Computed properties of CaZrSi2 (Amm2)

The starting structure is that of YbSi (Cmcm), with Yb replaced by equal parts of Ca and Zr in one ordered arrangement.

The DFT code relaxed the cell in PBE, with the DFT code's soft PAW datasets, plane waves to 420 eV, Gaussian smearing of 0.1 eV. That geometry also served for r2SCAN. A copy was also relaxed with the machine-learned potential MACE-MPA-0.

Computing times, on virtual CPUs of a shared Intel Xeon (Granite Rapids) server
Method | k-points | One run
PBE | 11×10×10 | 24 s on 1 CPU
r2SCAN | 11×10×10 | 1.7 min on 1 CPU
MACE-MPA-0 | n/a | under 1 s on 1 CPU
One run is the wall time to compute the 4-atom cell from scratch, at fixed geometry with those k-points, plus any analysis of its bands, orbitals and charges, which differs between methods.

The density of states is a broadened average over interpolated bands, and can be 20% or more from the value at the Fermi level itself. The Fermi velocity is from interpolated bands, which at times puts it 10 to 20% too low.

Formation energy (eV/atom): PBE gives −0.576, MACE-MPA-0 gives −0.570
Volume per atom (Å³): PBE gives 20.08, MACE-MPA-0 gives 19.89
Bulk modulus (GPa): PBE gives 87, MACE-MPA-0 gives 81
Density of states at E_F (states/eV per atom): PBE gives 0.47, r2SCAN gives 0.42
Shear modulus (GPa): PBE gives 61, MACE-MPA-0 gives 58
Debye temperature from elasticity (K): PBE gives 482, MACE-MPA-0 gives 466
Highest phonon at Γ (cm⁻¹): PBE gives 375, MACE-MPA-0 gives 338
Mean Fermi velocity (10⁵ m/s): PBE gives 4.1, r2SCAN gives 4.6

It has no band gap in PBE, and the states at the Fermi level are mainly Zr d.

At 0 K, PBE finds no imaginary vibration at the zone centre.

data_CaZrSi2
_symmetry_space_group_name_H-M 'Amm2'
_symmetry_Int_Tables_number 38
_cell_length_a 3.757
_cell_length_b 4.095
_cell_length_c 10.445
_cell_angle_alpha 90
_cell_angle_beta 90
_cell_angle_gamma 90
loop_
_atom_site_label
_atom_site_fract_x
_atom_site_fract_y
_atom_site_fract_z
Si1 0.5 0 0.5696
Si2 0 0 0.4178
Ca1 0 0 0.1466
Zr1 0.5 0 0.8659